Tetragonal In7P5As2 from first principles

The starting structure is that of InP (F-43m), with 2/7 of the P replaced by As in one ordered arrangement.

r2SCAN: meta-GGA DFT (VASP), gave the structure
HSE06: hybrid DFT (VASP), at the r2SCAN geometry
PBEsol: plane-wave DFT (VASP), relaxed for itself
PET-OMAD-S: machine-learned potential, relaxed for itself

Computing times, on virtual CPUs of a shared Intel Xeon server
Method | k-points | One run
r2SCAN (VASP) | 6×6×6 | 3.5 min on 6 CPUs
PBEsol (VASP) | 6×6×6 | 2.3 min on 4 CPUs
SCAN+rVV10 (VASP) | 6×6×6 | 10 min on 4 CPUs
HSE06 (VASP) | 3×3×3 | 6.3 min on 16 CPUs
B1WC (VASP) | 3×3×3 | 7 min on 16 CPUs
PET-OMAD-S | n/a | under 1 s on 1 CPU
One run is the wall time to compute the 14-atom cell from scratch, at fixed geometry with those k-points, plus any analysis of its bands, orbitals and charges, which differs between methods.

The formation energy's elemental references include orthorhombic P. A review of the runs doubts the band gap from B1WC (VASP), as the k-mesh, or the interpolation on it, may be too coarse.

Property | Method and value
Band gap (eV) | r2SCAN gives 0.72, HSE06 gives 1.06, PBEsol gives 0.25
Formation energy (eV/atom) | r2SCAN gives −0.372, PBEsol gives −0.195, PET-OMAD-S gives −0.199
Volume per atom (Å³) | r2SCAN gives 26.50, PBEsol gives 26.18, PET-OMAD-S gives 26.18
Bulk modulus (GPa) | PET-OMAD-S gives 62
Harmonic-mean electron mass (m_e) | r2SCAN gives 0.053
Harmonic-mean hole mass (m_e) | r2SCAN gives 0.14

In r2SCAN the gap is direct; the valence edge is mainly P p and As p; the conduction edge is mainly In s and P s.

At 0 K, PET-OMAD-S finds no imaginary vibration in a supercell of 56 atoms.

data_In7P5As2
_symmetry_space_group_name_H-M 'I-4m2'
_symmetry_Int_Tables_number 119
_cell_length_a 4.218
_cell_length_b 4.218
_cell_length_c 41.693
_cell_angle_alpha 90
_cell_angle_beta 90
_cell_angle_gamma 90
loop_
_atom_site_label
_atom_site_fract_x
_atom_site_fract_y
_atom_site_fract_z
P1 0.5 0 0.25
P2 0.5 0 0.105
P3 0 0.5 0.035
As1 0 0.5 0.1775
In1 0 0 0.07
In2 0 0 0.3599
In3 0 0 0.2149
In4 0 0 0.5